Relaxed structures: BaSrO4

In BaSrO4, every Ba atom was replaced by Mg or Ca. Each began in the structure of BaSrO4, and the atoms and the lattice relaxed within its symmetry.

CaSrO4 (I422), held on the lattice of BaSrO4, relaxed in PBEsol (GPAW):
{"group": "I422", "cell": {"a": 5.124, "c": 6.79}, "sites": [["Ca", "2a", 0, 0, 0], ["O", "8j", 0.1044, 0.3956, 0.25], ["Sr", "2b", 0, 0, 0.5]]}
